Relaxed structures: Mg2TiO4

In Mg2TiO4, one O atom in 16 (next to 3 Mg and 1 Ti) was replaced by N, F or Cl. All runs used one cell of 28 atoms, in which the atoms and the lattice relaxed.

Mg2TiO4 (P4122), relaxed in LDA (VASP):
{"group": "P4_122", "cell": {"a": 5.92, "c": 8.303}, "sites": [["Mg", "4a", 0, 0.2485, 0], ["Mg", "4c", 0.2515, 0.2515, 0.375], ["O", "8d", 0.0264, 0.262, 0.7525], ["O", "8d", 0.261, 0.4828, 0.9841], ["Ti", "4b", 0.2376, 0.5, 0.75]]}

N substituting for O (next to 3 Mg and 1 Ti) in Mg2TiO4 (P4122), 1 in 16, spin-polarized, relaxed in LDA (VASP):
28
Lattice="5.9461 0.0237 0.02 0.0237 5.9344 -0.0108 0.0281 -0.0151 8.3224" pbc="T T T"
O 1.586 0.153 0.007
Ti 2.989 1.419 0.033
Mg 0.025 1.45 0.026
O 4.397 0.169 0.051
O 4.413 2.867 0.131
Mg 1.523 4.438 1.05
O 3.079 1.57 1.961
Mg 4.473 0.014 2.097
O 5.792 1.57 2.082
Ti 4.552 2.999 2.086
O 5.814 4.39 2.113
O 3.104 4.403 2.202
Mg 1.488 1.5 3.136
O 4.406 3.094 4.013
O 4.408 5.778 4.109
Ti 2.995 4.53 4.161
Mg 5.971 4.475 4.193
O 1.576 5.792 4.201
O 1.605 3.09 4.276
Mg 4.394 1.494 5.143
O 2.949 4.403 6.095
N 0.149 1.593 6.192
O 0.207 4.371 6.232
Ti 1.477 2.951 6.251
Mg 1.556 5.893 6.279
O 2.879 1.529 6.385
Mg 4.504 4.445 7.291
O 1.601 2.85 8.204

F substituting for O (next to 3 Mg and 1 Ti) in Mg2TiO4 (P4122), 1 in 16, spin-polarized, relaxed in LDA (VASP):
28
Lattice="5.9096 0.0139 -0.0017 0.014 5.9426 0.017 -0.0023 0.0239 8.3374" pbc="T T T"
O 4.375 0.198 0.021
Ti 2.941 1.438 0.046
Mg 0.009 1.494 0.067
O 4.375 2.874 0.126
Mg 1.5 4.442 1.032
O 3.033 1.553 1.952
O 5.737 1.577 2.073
Ti 4.497 3.015 2.09
O 5.772 4.393 2.106
Mg 4.454 5.957 2.114
O 3.076 4.404 2.191
Mg 1.461 1.483 3.129
O 4.362 3.083 4.05
O 4.383 5.802 4.129
Ti 2.921 4.507 4.167
Mg 5.896 4.481 4.193
O 1.538 5.807 4.248
O 1.514 3.055 4.282
Mg 4.335 1.475 5.141
Ti 1.624 3.138 6.234
O 2.954 4.479 6.19
Mg 1.505 0.022 6.262
F 0.056 1.499 6.287
O 0.202 4.39 6.251
O 2.813 1.576 6.364
Mg 4.516 4.508 7.36
O 1.527 2.87 8.207
O 1.523 0.183 8.289

Cl substituting for O (next to 3 Mg and 1 Ti) in Mg2TiO4 (P4122), 1 in 16, relaxed in LDA (VASP):
28
Lattice="5.9849 0.0134 0.0058 0.0133 5.993 0.0045 0.0081 0.0063 8.4098" pbc="T T T"
O 1.569 0.168 0.003
O 4.421 0.187 0.078
Ti 3.016 1.459 0.098
O 4.448 2.919 0.146
Mg 0.041 1.492 0.155
Mg 1.523 4.495 1.058
O 3.07 1.561 2.045
O 5.782 1.578 2.12
Ti 4.552 3.047 2.085
Mg 4.522 5.979 2.109
O 3.116 4.43 2.203
O 5.872 4.418 2.152
Mg 1.405 1.494 3.161
O 4.441 3.152 4.053
O 4.451 5.803 4.109
Mg 0.037 4.504 4.239
Ti 3.023 4.53 4.153
O 1.671 5.865 4.282
O 1.674 3.058 4.356
Mg 3.878 1.485 4.839
Cl 5.835 1.53 6.172
O 3.057 4.477 6.227
O 0.294 4.429 6.302
Ti 1.701 3.164 6.356
Mg 1.651 5.937 6.389
O 2.81 1.566 6.465
Mg 4.64 4.538 7.403
O 1.586 2.891 8.307
